Relaxed structures: WMoO6

In WMoO6, one W atom in 4 was replaced by Nb or Ta. All runs used one cell of 32 atoms, in which the atoms and the lattice relaxed.

WMoO6 (P4mm), relaxed in LDA (Quantum ESPRESSO):
{"group": "P4mm", "cell": {"a": 5.273, "c": 3.907}, "sites": [["Mo", "1a", 0, 0, 0.0724], ["O", "1a", 0, 0, 0.5123], ["O", "1b", 0.5, 0.5, 0.4826], ["O", "4d", 0.249, 0.249, 0.9996], ["W", "1b", 0.5, 0.5, 0.9345]]}

Nb substituting for W in WMoO6 (P4mm), 1 in 4, relaxed in LDA (Quantum ESPRESSO):
{"group": "I4mm", "cell": {"a": 10.586, "c": 7.833}, "sites": [["Mo", "8c", 0.2497, 0.2497, 0.7872], ["Nb", "2a", 0, 0, 0.7124], ["O", "2a", 0, 0, 0.483], ["O", "2a", 0, 0, 0.9918], ["O", "4b", 0, 0.5, 0.4934], ["O", "8c", 0.1258, 0.1258, 0.2457], ["O", "8c", 0.1288, 0.1288, 0.7503], ["O", "8c", 0.2487, 0.2487, 0.5067], ["O", "16e", 0.1243, 0.3742, 0.2514], ["W", "2a", 0, 0, 0.2172], ["W", "4b", 0, 0.5, 0.2187]]}

Ta substituting for W in WMoO6 (P4mm), 1 in 4, relaxed in LDA (Quantum ESPRESSO):
{"group": "I4mm", "cell": {"a": 10.598, "c": 7.807}, "sites": [["Mo", "8c", 0.2498, 0.2498, 0.2862], ["O", "2a", 0, 0, 0.492], ["O", "2a", 0, 0, 0.982], ["O", "4b", 0, 0.5, 0.4932], ["O", "8c", 0.126, 0.126, 0.7446], ["O", "8c", 0.1288, 0.1288, 0.251], ["O", "8c", 0.2482, 0.2482, 0.0065], ["O", "16e", 0.1243, 0.3742, 0.7512], ["Ta", "2a", 0, 0, 0.2169], ["W", "2a", 0, 0, 0.7203], ["W", "4b", 0, 0.5, 0.2195]]}
